Monoclinic Zr4Co4Ni3Pd from first principles

This crystal was modelled from ZrCoNi (Imma) by replacing 25% of the Ni by Pd in an ordered pattern.

Our DFT code relaxed the cell in r2SCAN, with our DFT code's soft PAW datasets, plane waves to 500 eV, Gaussian smearing of 0.1 eV. A copy was also relaxed with PBEsol (our DFT code) and the machine-learned potential SevenNet-0.

Computing times, on virtual CPUs of a shared AMD EPYC server
Method | k-points | One run
r2SCAN (our DFT code) | 7×7×5 | 2.3 min on 1 CPU
PBEsol (our DFT code) | 7×7×5 | 1.7 min on 1 CPU
mBEEF (VASP) | 7×7×5 | not given
r2SCAN (our DFT code, second run) | 7×7×5 | 1.7 min on 1 CPU
SevenNet-0 | n/a | under 1 s on 1 CPU
One run is the wall time to compute the 12-atom cell from scratch, at fixed geometry with those k-points, plus any analysis of its bands, orbitals and charges, which differs between methods.

The properties listed below are for a state with no moment on Co or Ni. The density of states is a broadened average over interpolated bands, and can be 20% or more from the value at the Fermi level itself. A review of the runs doubts the density of states from r2SCAN (our DFT code), mBEEF (VASP) and r2SCAN (our DFT code, second run), as a missing or small moment may come from starting with too little spin, or none.

{"space_group": "P2/m (No. 10)", "abc_angstrom": [4.901, 4.925, 6.95], "angles": [90, 90.97, 90], "sites": [["Co", "4o", 0.2381, 0.252, 0.2556], ["Pd", "1d", 0.5, 0, 0], ["Ni", "1f", 0, 0.5, 0.5], ["Ni", "1h", 0.5, 0.5, 0.5], ["Ni", "1a", 0, 0, 0], ["Zr", "2n", 0.7577, 0.5, 0.127], ["Zr", "2m", 0.2521, 0, 0.6166]]}

Property | r2SCAN | PBEsol | SevenNet-0
Formation energy (eV/atom) | −0.270 | −0.399 | −0.382
Volume per atom (Å³) | 13.98 | 13.73 | 14.34
Bulk modulus (GPa) | n/a | 196 | 178
Density of states within 0.4 eV of E_F (states/eV per atom) | 1.07 | 1.13 | n/a
Shear modulus (GPa) | n/a | 90 | 46
Debye temperature from elasticity (K) | n/a | 441 | 322

It has no band gap in r2SCAN, and the states at the Fermi level are mainly Co d and Zr d.

At 0 K, r2SCAN finds no imaginary vibration at the zone centre.